Crystal record: YSc2Ga2N5 (Immm)

This crystal was built from YSc2Al2N5 (Immm; itself made from ScN by substitution) by replacing Al by Ga.

How was it computed?
We optimised the atoms and lattice with plane-wave PBEsol in VASP, keeping the symmetry. For comparison we relaxed it with the machine-learned potential SevenNet-0.

Computing times, on virtual CPUs of a shared server
Method | k-points | One run
PBEsol (VASP) | 9×9×9 | 2.9 min on 4 CPUs
SevenNet-0 | n/a | under 1 s on 1 CPU
One run is the wall time to compute the 10-atom cell from scratch, at fixed geometry with those k-points, plus any analysis of its bands, orbitals and charges, which differs between methods.

A machine-learned potential finds that this structure, once disturbed, distorts and gains at least 98 meV per atom.

Where are the atoms?
The crystal is orthorhombic (Immm). Its primitive cell in JSON:
{"lattice_angstrom": [[-3.1531, 0.0, 0.0], [0.0, 4.5662, 0.0], [1.5765, -2.2831, -7.8567]], "species": ["N", "N", "N", "N", "N", "Ga", "Ga", "Sc", "Sc", "Y"], "fractional": [[0.8916, 0.3916, 0.7833], [0.3042, 0.8042, 0.6084], [0.6958, 0.1958, 0.3916], [0.1084, 0.6084, 0.2167], [0.5, 0.0, 0.0], [0.1039, 0.1039, 0.2078], [0.8961, 0.8961, 0.7922], [0.2979, 0.2979, 0.5959], [0.7021, 0.7021, 0.4041], [0.5, 0.5, 0.0]]}

What is known of its stability?
At 0 K, SevenNet-0 finds it unstable, with imaginary vibration at the zone centre (down to 201i cm⁻¹).

What does the calculation predict?
Method | Band gap (eV) | Formation energy (eV/atom) | Volume per atom (Å³) | Bulk modulus (GPa)
PBEsol | 0.77 | −1.160 | 11.31 | n/a
SevenNet-0 | n/a | −1.123 | 11.67 | 197

In PBEsol the gap is indirect; the valence edge is mainly N p; the conduction edge is mainly Sc d and Y d.